ZrVI6 (P-31m)

The starting structure is a calculated one from the Open Quantum Materials Database.

r2SCAN+D3(BJ): meta-GGA DFT (VASP), gave the structure
HSE06+D3(BJ): hybrid DFT (VASP), at the r2SCAN+D3(BJ) geometry
rev-vdW-DF2: plane-wave DFT (VASP), relaxed for itself
mTASK: meta-GGA DFT (VASP), at the r2SCAN+D3(BJ) geometry

Computing times, on virtual CPUs of a shared Intel Xeon server
Method | k-points | One run
r2SCAN+D3(BJ) (VASP) | 6×6×6 | not given
r2SCAN+D3(BJ) (GPAW) | 6×6×6 | 7.9 min on 8 CPUs
rev-vdW-DF2 (VASP) | 6×6×6 | not given
r2SCAN+rVV10 (VASP) | 6×6×6 | not given
mTASK (VASP) | 6×6×6 | not given
HSE06+D3(BJ) (VASP) | 6×6×6 | not given
PBEsol+DMFT (w2dynamics) | 6×6×6 | not given
One run is the wall time to compute the 8-atom cell from scratch, at fixed geometry with those k-points, plus any analysis of its bands, orbitals and charges, which differs between methods. HSE06+D3(BJ) (VASP) takes its exact exchange from every second k-point along each axis. DMFT's k-points and times are for primitive cells, which can have fewer atoms, and one run covers its bands and all the iterations of its loop.

Spin-orbit coupling is left out of the properties listed below, though the crystal holds I. The formation energy's elemental references include the I2 molecule. mTASK is a more strongly nonlocal form of the meta-GGA TASK, made for the gaps of low-dimensional materials. The spins were started parallel, and another order may lie lower.

The crystal is trigonal (P-31m). Its primitive cell in extended XYZ format, in Å:
8
Lattice="7.2087 0 0 -3.6044 6.2429 0 0 0 6.7436" pbc="T T T"
V 0 0 3.372
Zr 0 0 0
I 2.294 0 1.712
I 4.914 0 5.032
I -1.147 1.987 1.712
I -2.457 4.256 5.032
I 2.457 4.256 1.712
I 1.147 1.987 5.032

Property | Method and value
Band gap (eV) | r2SCAN+D3(BJ) gives 0.68, HSE06+D3(BJ) gives 1.58, rev-vdW-DF2 gives 0.00, mTASK gives 1.42
Formation energy (eV/atom) | r2SCAN+D3(BJ) gives −1.258, rev-vdW-DF2 gives −1.095
Spin moment per atom (μB) | r2SCAN+D3(BJ) gives 0.38, HSE06+D3(BJ) gives 0.37, rev-vdW-DF2 gives 0.35, mTASK gives 0.38
Volume per atom (Å³) | r2SCAN+D3(BJ) gives 37.94, rev-vdW-DF2 gives 36.66
Harmonic-mean electron mass (m_e) | r2SCAN+D3(BJ) gives 0.811
Harmonic-mean hole mass (m_e) | r2SCAN+D3(BJ) gives 1.44

In r2SCAN+D3(BJ) the valence edge is mainly V d; the conduction edge is mainly Zr d and V d. Dynamical mean-field theory (PBEsol+DMFT in w2dynamics; U = 5.8 eV and J = 0.64 eV on V d; a static U of 3 eV on I p) describes the paramagnet at 600 K. Such results depend on U and J, and a gap is typically 0.6 eV off. The paramagnet is an insulator, whose states are 71% V d just below the gap and 29% just above. It has a gap of about 1.4 eV and unscreened d moments of up to 3.0 μB.